Na2PdCl6 (R-3)

The starting structure is a calculated one, made by putting other elements into a structure from the Materials Project or the Crystallography Open Database and relaxing it with the learned potential PET-OMat.

The geometry is from HSE06+D3 (VASP, 450 eV cutoff) under symmetry constraints. Values from r2SCAN+D3(BJ) (our DFT code) and the machine-learned potential SevenNet-0+D3(BJ) follow a separate relaxation.

Computing times, on virtual CPUs of a shared AMD EPYC server
Method | k-points | One run
HSE06+D3 (VASP) | 3×3×3 | not given
r2SCAN+D3(BJ) (our DFT code) | 4×4×4 | 24 s on 1 CPU
rSCAN (VASP) | 4×4×4 | not given
TASK (VASP) | 4×4×4 | not given
SevenNet-0+D3(BJ) | n/a | under 1 s on 1 CPU
PBEsol+DMFT (w2dynamics) | 6×6×6 | not given
One run is the wall time to compute the 9-atom cell from scratch, at fixed geometry with those k-points, plus any analysis of its bands, orbitals and charges, which differs between methods. Semilocal runs correct the energies, forces and stresses of HSE06+D3 (VASP) for a coarse k-mesh, and a single run's time leaves them out. DMFT's k-points and times are for primitive cells, which can have fewer atoms, and one run covers its bands and all the iterations of its loop.

HSE06+D3 (VASP): In tests on layered crystals, this functional mostly had a layer's own lattice within 1%, but put the layers 2 to 3% too far apart. The HSE06+D3 k-mesh is coarse, which can put its gap about 0.05 eV off.

The crystal is trigonal (R-3). Its primitive cell in extended XYZ format, in Å:
9
Lattice="3.3496 1.9339 5.494 -3.3496 1.9339 5.494 0 -3.8678 5.494" pbc="T T T"
Na 0 0 11.56
Na 0 0 4.922
Cl -0.674 2.097 9.662
Cl 0.674 -2.097 6.821
Cl 2.153 -0.465 9.662
Cl -2.153 0.465 6.821
Cl -1.479 -1.632 9.662
Cl 1.479 1.632 6.821
Pd 0 0 0

At 0 K, rVV10 in our DFT code finds no imaginary vibration at the zone centre.

Band gap (eV): HSE06+D3 gives 2.75, r2SCAN+D3(BJ) gives 1.77
Formation energy (eV/atom): r2SCAN+D3(BJ) gives −1.306, SevenNet-0+D3(BJ) gives −1.199
Volume per atom (Å³): HSE06+D3 gives 23.73, r2SCAN+D3(BJ) gives 22.90, SevenNet-0+D3(BJ) gives 22.65
Bulk modulus (GPa): SevenNet-0+D3(BJ) gives 18
Harmonic-mean electron mass (m_e): r2SCAN+D3(BJ) gives 1.833
Shear modulus (GPa): SevenNet-0+D3(BJ) gives 6

In HSE06+D3 the gap is indirect; the valence edge is mainly Cl p. TASK in the program VASP disagrees on the harmonic-mean electron mass, giving 2.332 m_e. Dynamical mean-field theory (PBEsol+DMFT in w2dynamics; U = 5.2 eV and J = 0.7 eV on Pd d; a static U of 4 eV on Cl p) describes the paramagnet at 600 K. Such results depend on U and J, and a gap is typically 0.6 eV off. The paramagnet is an insulator, whose states are 8% Pd d just below the gap and 35% just above. It has a gap of about 2.1 eV and no large unscreened d moment.